Relaxed structures: HfZr4O10

In HfZr4O10, every Hf atom was replaced by Ti or Ge. Each began in the structure of HfZr4O10, and the atoms and the lattice relaxed within its symmetry.

GeZr4O10 (I4/mmm), held on the lattice of HfZr4O10, relaxed in PBEsol (VASP):
{"group": "I4/mmm", "cell": {"a": 3.576, "c": 25.29}, "sites": [["Ge", "2b", 0, 0, 0.5], ["O", "4d", 0, 0.5, 0.25], ["O", "8g", 0, 0.5, 0.0476], ["O", "8g", 0, 0.5, 0.1489], ["Zr", "4e", 0, 0, 0.0984], ["Zr", "4e", 0, 0, 0.3006]]}
